Relaxed structures: HfTaS2Se2

Biaxial strain was applied to HfTaS2Se2 in the (100) plane. Positive strain is tensile. Indices refer to the conventional cell of the ordered crystal (Pm). On the hexagonal axes of the simpler crystal in which Hf and Ta aren't told apart, (100) is of the type {0001}. The atoms and the rest of the lattice relaxed, so that the only stress is the imposed one.

HfTaS2Se2 (Pm), -1.5% biaxial strain in the (100) plane, relaxed in PBE+D3(BJ) (VASP):
{"group": "Pm", "cell": {"a": 5.962, "b": 3.448, "c": 5.998, "beta": 90.13}, "sites": [["Hf", "1b", 0.985, 0.5, 0.4999], ["S", "1a", 0.7369, 0, 0.6752], ["S", "1b", 0.7408, 0.5, 0.1584], ["Se", "1a", 0.2733, 0, 0.3292], ["Se", "1b", 0.2724, 0.5, 0.837], ["Ta", "1a", 0.9916, 0, 0.0003]]}

HfTaS2Se2 (Pm), +1.5% biaxial strain in the (100) plane, relaxed in PBE+D3(BJ) (VASP):
{"group": "Pm", "cell": {"a": 5.897, "b": 3.553, "c": 6.181, "beta": 90.16}, "sites": [["Hf", "1b", 0.9842, 0.5, 0.4997], ["S", "1a", 0.7417, 0, 0.6759], ["S", "1b", 0.7455, 0.5, 0.1577], ["Se", "1a", 0.2688, 0, 0.3287], ["Se", "1b", 0.2681, 0.5, 0.8377], ["Ta", "1a", 0.9916, 0, 0.0003]]}

HfTaS2Se2 (Pm), +3% biaxial strain in the (100) plane, relaxed in PBE+D3(BJ) (VASP):
{"group": "Pm", "cell": {"a": 5.861, "b": 3.606, "c": 6.272, "beta": 90.18}, "sites": [["Hf", "1b", 0.9837, 0.5, 0.4996], ["S", "1a", 0.7441, 0, 0.6762], ["S", "1b", 0.7479, 0.5, 0.1575], ["Se", "1a", 0.2667, 0, 0.3284], ["Se", "1b", 0.2661, 0.5, 0.838], ["Ta", "1a", 0.9916, 0, 0.0004]]}

HfTaS2Se2 (Pm), +3% biaxial strain in the (100) plane, other dimensions held, relaxed in PBE+D3(BJ) (VASP):
{"group": "Pm", "cell": {"a": 5.931, "b": 3.606, "c": 6.272, "beta": 90.15}, "sites": [["Hf", "1b", 0.9838, 0.5, 0.4996], ["S", "1a", 0.7467, 0, 0.6763], ["S", "1b", 0.7505, 0.5, 0.1576], ["Se", "1a", 0.264, 0, 0.3283], ["Se", "1b", 0.2634, 0.5, 0.8379], ["Ta", "1a", 0.9916, 0, 0.0003]]}
